Crystal record: Re3S3SeTe2 (Cm)

Re3S3SeTe2 was derived from Mo3S3SeTe2 (Cm; itself made from MoS2 by substitution) by replacing Mo by Re.

Method
The geometry is from r2SCAN+D3(BJ) (our DFT code, 500 eV cutoff) under symmetry constraints. Single-point runs followed with the hybrid HSE06+D3(BJ) (our DFT code) and TASK (VASP). Values from rVV10 (our DFT code) follow a separate relaxation.

Computing times, on virtual CPUs of a shared AMD EPYC server
Method | k-points | One run
r2SCAN+D3(BJ) (our DFT code) | 6×6×5 | 2.4 min on 2 CPUs
r2SCAN+D3(BJ) (VASP) | 6×6×5 | not given
rVV10 (our DFT code) | 6×6×5 | 2.8 min on 1 CPU
r2SCAN (our DFT code) | 6×6×5 | 4.7 min on 2 CPUs
TASK (VASP) | 6×6×5 | not given
HSE06+D3(BJ) (our DFT code) | 6×6×5 | 3.9 min on 8 CPUs
One run is the wall time to compute the 9-atom cell from scratch, at fixed geometry with those k-points, plus any analysis of its bands, orbitals and charges, which differs between methods.

A machine-learned potential finds that this structure, once disturbed, distorts and gains at least 12 meV per atom. Spin-orbit coupling is left out of the properties listed below, though the crystal holds Re and Te. The formation energy's elemental references include the S8 molecule. TASK is a meta-GGA for band gaps, whose exchange depends strongly on the kinetic energy density, with LDA correlation. Bulk Re3S3SeTe2 was computed with parallel spins. At its relaxed geometry under rVV10, one antiparallel start ends within 15 meV per magnetic atom, so the true order is left open.

Properties
Property | r2SCAN+D3(BJ) | HSE06+D3(BJ) | rVV10 | TASK
Band gap (eV) | 0.15 | 0.45 | 0.02 | 0.23
Formation energy (eV/atom) | −0.249 | n/a | −0.149 | n/a
Spin moment per atom (μB) | 0.11 | 0.11 | 0.11 | 0.11
Volume per atom (Å³) | 20.97 | n/a | 21.77 | n/a

The r2SCAN+D3(BJ) gap is so narrow that the bands may be crossed or inverted. The hybrid HISS in our DFT code has no result, as its electronic state failed the program's own checks.

Structure
The crystal is monoclinic, Cm (No. 8), with a = 5.569 Å, b = 10.344 Å, c = 6.786 Å, β = 105.0°. Its sites are S 4b (0.426, 0.1773, 0.792), 2a (0.087, 0, 0.237); Se 2a (0.920, 0, 0.704); Re 4b (0.344, 0.3662, 0.987), 2a (0.309, 0, 0.989); Te 4b (0.072, 0.3241, 0.259).